LiCuHgPbTe4 (I-4)

This crystal was modelled from Cu2HgSnTe4 (I-42m) by replacing Sn by Pb, then replacing 50% of the Cu by Li in an ordered pattern.

r2SCAN: meta-GGA DFT (our DFT code), gave the structure
PBEsol: plane-wave DFT (our DFT code), relaxed for itself
PET-MAD-S 1.6: machine-learned potential, relaxed for itself
optB86b-vdW: plane-wave DFT (VASP), at the r2SCAN geometry

Computing times, on virtual CPUs of a shared AMD EPYC server
Method | k-points | One run
r2SCAN (our DFT code) | 8×8×8 | 4.4 min on 1 CPU
PBEsol (our DFT code) | 8×8×8 | 2.7 min on 1 CPU
optB86b-vdW (VASP) | 8×8×8 | not given
r2SCAN+SOC (our DFT code) | 8×8×8 | 2.9 min on 4 CPUs
HSE06 (our DFT code) | 8×8×8 | 82 s on 16 CPUs
PET-MAD-S 1.6 | n/a | under 1 s on 1 CPU
One run is the wall time to compute the 8-atom cell from scratch, at fixed geometry with those k-points, plus any analysis of its bands, orbitals and charges, which differs between methods.

The density of states is a broadened average over interpolated bands, and can be 20% or more from the value at the Fermi level itself.

The crystal is tetragonal, I-4 (No. 82), with a = 6.463 Å, c = 12.447 Å. Its sites are Li 2d (1/2, 0, 1/4); Cu 2c (0, 1/2, 1/4); Pb 2b (0, 0, 1/2); Te 8g (0.235, 0.258, 0.1412); Hg 2a (0, 0, 0).

Property | Method and value
Formation energy (eV/atom) | r2SCAN gives −0.340, PBEsol gives −0.221, PET-MAD-S 1.6 gives −0.353
Volume per atom (Å³) | r2SCAN gives 32.49, PBEsol gives 31.51, PET-MAD-S 1.6 gives 32.54
Bulk modulus (GPa) | PBEsol gives 35, PET-MAD-S 1.6 gives 33
Density of states within 0.4 eV of E_F (states/eV per atom) | r2SCAN gives 0.27, PBEsol gives 0.31, optB86b-vdW gives 0.33
Shear modulus (GPa) | PBEsol gives 11, PET-MAD-S 1.6 gives 10
Debye temperature from elasticity (K) | PBEsol gives 138, PET-MAD-S 1.6 gives 131

It has no band gap in r2SCAN.

At 0 K, r2SCAN finds no imaginary vibration at the zone centre.